Computed properties of TaTiSi (I4/mmm)

TaTiSi was built from ZrTiSi (I4/mmm) by replacing Zr by Ta.

Method
r2SCAN: meta-GGA DFT (our DFT code), gave the structure
HSE06: hybrid DFT (our DFT code), relaxed for itself

Computing times, on virtual CPUs of a shared AMD EPYC server
Method | k-points | One run
r2SCAN (our DFT code) | 10×10×10 | 43 s on 1 CPU
OFR2 (VASP) | 10×10×10 | not given
r2SCAN+SOC (our DFT code) | 10×10×10 | 88 s on 6 CPUs
HSE03 (our DFT code) | 8×8×8 | 40 s on 4 CPUs
HSE06 (our DFT code) | 8×8×8 | 43 s on 4 CPUs
One run is the wall time to compute the 6-atom cell from scratch, at fixed geometry with those k-points, plus any analysis of its bands, orbitals and charges, which differs between methods.

The plasma energy is the unscreened one, from the bands' slopes on the Fermi surface, which was sampled on a fine grid of its own, and not on the k-mesh. It is not the plasmon's energy, which is shifted by transitions between bands. Among metals that have been measured, Drude fits to optical data mostly come within 10% of such values for simple and noble metals. They are up to about 40% lower for transition metals and their compounds, and lower still for strongly correlated ones. The mean over directions is a root mean square. Spin-orbit coupling can matter with Ta: in tests on metals with 5d elements, it lowered the plasma energy by 5% typically and 17% at most. The resistivity is only the part that phonons cause in a perfect, ordered crystal, by the Boltzmann equation with harmonic phonons and no thermal expansion. In tests, half of 74 compounds measured 1.1 to 2 times r2SCAN's value, or 1.2 to 2.1 times PBEsol's, in part from their defects. A quarter measured more, carbides often several times as much, and a few about a third less than was computed. Spin-orbit coupling is left out, and can matter with Ta: in tests with Ta, W, Re, Ir and Pt, leaving it out put the resistivity 4 to 36% low. The mean over directions is the inverse of the mean conductivity, and is near a polycrystal's value. HSE06 tends to make a metal's bands too wide and its moments too large, so a GGA is often nearer to measurement.

Structure
The crystal is tetragonal (I4/mmm). Its primitive cell in POSCAR format:
TaTiSi
1.0
0 -3.6112 0
-3.6112 0 0
1.8056 -1.8056 -7.1523
Si Ti Ta
2 2 2
Direct
0.3663 0.6337 0.2674
0.6337 0.3663 0.7326
0.5 0 0
0 0.5 0
0.1818 0.8182 0.6364
0.8182 0.1818 0.3636

Properties
Method | Formation energy (eV/atom) | Volume per atom (Å³) | Resistivity from phonons at 300 K (mean over directions), in μΩ cm | Drude plasma energy (mean over directions), in eV
r2SCAN | −0.605 | 15.55 | 20.6 | 4.19
HSE06 | −0.647 | 15.49 | n/a | n/a

It has no band gap in r2SCAN, and the states at the Fermi level are mainly Ti d and Ta d. It has none in HSE03 or HSE06 either.

Stability
At 0 K, r2SCAN finds no imaginary vibration in a supercell of 384 atoms.